Sn5S9Se (P3m1)

The starting structure is that of SnS2 (P-3m1), with 1/10 of the S replaced by Se in one ordered arrangement.

Structure relaxed by PBE+D3(BJ) in the program VASP. Also run on that structure: the hybrid HSE06@PBE (GPAW). Relaxed separately: the machine-learned potential MACE-MPA-0+D3(BJ).

Computing times, on virtual CPUs of a shared server
Method | k-points | One run
PBE+D3(BJ) (VASP) | 8×8×1 | not given
r2SCAN (GPAW) | 8×8×1 | 33 min on 8 CPUs
HSE06@PBE (GPAW) | 4×4×1 | 2.8 min on 4 CPUs
MACE-MPA-0+D3(BJ) | n/a | under 1 s on 1 CPU
One run is the wall time to compute the 15-atom cell from scratch, at fixed geometry with those k-points, plus any analysis of its bands, orbitals and charges, which differs between methods.

The formation energy's elemental references include the S8 molecule.

The crystal is trigonal (P3m1). Its primitive cell in fractional coordinates:
a, b, c = 3.685, 3.685, 29.107 Å; α, β, γ = 90°, 90°, 120°
S 0.3333 0.6667 0.0519
S 0.6667 0.3333 0.1491
S 0.3333 0.6667 0.2503
S 0.6667 0.3333 0.3475
S 0.3333 0.6667 0.4486
S 0.6667 0.3333 0.5453
S 0.6667 0.3333 0.7523
S 0.3333 0.6667 0.8535
S 0.6667 0.3333 0.9508
Se 0.3333 0.6667 0.6524
Sn 0 0 0.0014
Sn 0 0 0.1997
Sn 0 0 0.3981
Sn 0 0 0.5962
Sn 0 0 0.803

At 0 K, MACE-MPA-0+D3(BJ) finds no imaginary vibration in a supercell of 60 atoms.

Property | Method and value
Band gap (eV) | PBE+D3(BJ) gives 0.74, HSE06@PBE gives 1.42
Formation energy (eV/atom) | PBE+D3(BJ) gives −0.509, MACE-MPA-0+D3(BJ) gives −0.535
Volume per atom (Å³) | PBE+D3(BJ) gives 22.82, MACE-MPA-0+D3(BJ) gives 22.60
Bulk modulus (GPa) | MACE-MPA-0+D3(BJ) gives 41

In PBE+D3(BJ) the gap is indirect; the valence edge is mainly Se p; the conduction edge is mainly Sn s and S p.